Relaxed structures: NbMn

Shear strain was applied to NbMn between [1-100] and [0001]. The strain is the decrease of the right angle between them, in hundredths of a radian. Only the atoms relaxed in the strained cells.

NbMn (R-3m), +1.5% shear strain between [1-100] and [0001], relaxed in PBE (VASP):
{"group": "C2/m", "cell": {"a": 5.174, "b": 2.987, "c": 4.204, "beta": 113.36}, "sites": [["Mn", "2d", 0, 0.5, 0.5], ["Nb", "2a", 0, 0, 0]]}

NbMn (R-3m), +3% shear strain between [1-100] and [0001], relaxed in PBE (VASP):
{"group": "C2/m", "cell": {"a": 5.174, "b": 2.987, "c": 4.181, "beta": 112.63}, "sites": [["Mn", "2d", 0, 0.5, 0.5], ["Nb", "2a", 0, 0, 0]]}

NbMn (R-3m), +4.5% shear strain between [1-100] and [0001], relaxed in PBE (VASP):
{"group": "C2/m", "cell": {"a": 5.175, "b": 2.987, "c": 4.157, "beta": 111.91}, "sites": [["Mn", "2d", 0, 0.5, 0.5], ["Nb", "2a", 0, 0, 0]]}
